Ag6SiCrO8 (R3)

This crystal was modelled from Ag6SiMoO8 (R3; itself made from Ag3PO4 by substitution) by replacing Mo by Cr.

PBE: plane-wave DFT (VASP), gave the structure
PBEsol+U: local-orbital DFT (SIESTA; U = 4 eV on Cr 3d), relaxed for itself
PET-OMat-S: machine-learned potential, relaxed for itself

Computing times, on virtual CPUs of a shared server
Method | k-points | One run
PBE (VASP) | 4×4×4 | not given
PBEsol+U (SIESTA) | 4×4×4 | 1.8 min on 4 CPUs
mBJ (VASP) | 4×4×4 | not given
PET-OMat-S | n/a | under 1 s on 1 CPU
One run is the wall time to compute the 16-atom cell from scratch, at fixed geometry with those k-points, plus any analysis of its bands, orbitals and charges, which differs between methods.

The properties listed below are for a state with no moment on Cr.

Property | Method and value
Band gap (eV) | PBE gives 1.01, PBEsol+U gives 0.66
Formation energy (eV/atom) | PBE gives −1.009
Volume per atom (Å³) | PBE gives 15.16, PBEsol+U gives 13.75, PET-OMat-S gives 15.33
Harmonic-mean electron mass (m_e) | PBE gives 0.810, PBEsol+U gives 0.821

In PBE the gap is indirect; the valence edge is mainly Ag d and O p; the conduction edge is mainly Ag d and Ag s.

At 0 K, PET-OMat-S finds it unstable against strain.

The crystal is trigonal (R3). Its primitive cell in extended XYZ format, in Å:
16
Lattice="0 -3.3635 5.2691 -4.5632 -3.3635 -2.6345 4.5632 -3.3635 -2.6345" pbc="T T T"
O 0 -1.591 0
O -3.528 -6.145 1.439
O 0.518 -6.145 -3.774
O 3.01 -6.145 2.336
O -0.927 -4.444 1.296
O 1.586 -4.444 0.155
O 0 -6.647 0
O -0.659 -4.444 -1.451
Si 0 -10.013 0
Cr 0 -5.001 0
Ag -0.637 -5.617 3.143
Ag 3.04 -5.617 -1.02
Ag -2.403 -5.617 -2.123
Ag 2.135 -4.358 3.103
Ag 1.62 -4.358 -3.4
Ag -3.755 -4.358 0.297

Cr has 4 O at 1.65 to 1.69 Å; Si has 4 O at 1.66 to 1.67 Å.